Relaxed structures: K5Cl3Br2

The amount of S in K5Cl3Br2 was varied, by putting it in place of one Cl atom (site 2 of 2) in cells of 30 and 20 atoms. In each cell the atoms and the lattice relaxed.

S substituting for Cl (site 2 of 2) in K5Cl3Br2 (C2/m), 11.1% S, spin-polarized, relaxed in PBE (VASP):
{"group": "C2/m", "cell": {"a": 15.166, "b": 13.891, "c": 11.359, "beta": 119.42}, "sites": [["Br", "4i", 0.1995, 0.5, 0.3002], ["Br", "8j", 0.2045, 0.164, 0.3009], ["Cl", "4h", 0, 0.1639, 0.5], ["Cl", "4i", 0.0995, 0, 0.899], ["Cl", "8j", 0.1011, 0.331, 0.9065], ["K", "2b", 0, 0.5, 0], ["K", "4g", 0, 0.1647, 0], ["K", "4i", 0.0946, 0, 0.3993], ["K", "4i", 0.1953, 0.5, 0.8127], ["K", "8j", 0.0904, 0.3287, 0.393], ["K", "8j", 0.1956, 0.1669, 0.8028], ["S", "2d", 0, 0.5, 0.5]]}

S substituting for Cl (site 2 of 2) in K5Cl3Br2 (C2/m), 16.7% S, spin-polarized, relaxed in PBE (VASP):
{"group": "P-1", "cell": {"a": 7.902, "b": 9.294, "c": 10.38, "alpha": 102.92, "beta": 96.6, "gamma": 107.12}, "sites": [["Br", "2i", 0.1027, 0.1983, 0.6974], ["Br", "2i", 0.109, 0.7044, 0.7005], ["Cl", "1h", 0.5, 0.5, 0.5], ["Cl", "2i", 0.2955, 0.5947, 0.0946], ["Cl", "2i", 0.2974, 0.1011, 0.0959], ["K", "2i", 0.0016, 0.7515, 0.0017], ["K", "2i", 0.2107, 0.6457, 0.3937], ["K", "2i", 0.2116, 0.1565, 0.394], ["K", "2i", 0.4126, 0.5525, 0.8033], ["K", "2i", 0.4197, 0.0592, 0.8105], ["S", "1f", 0.5, 0, 0.5]]}
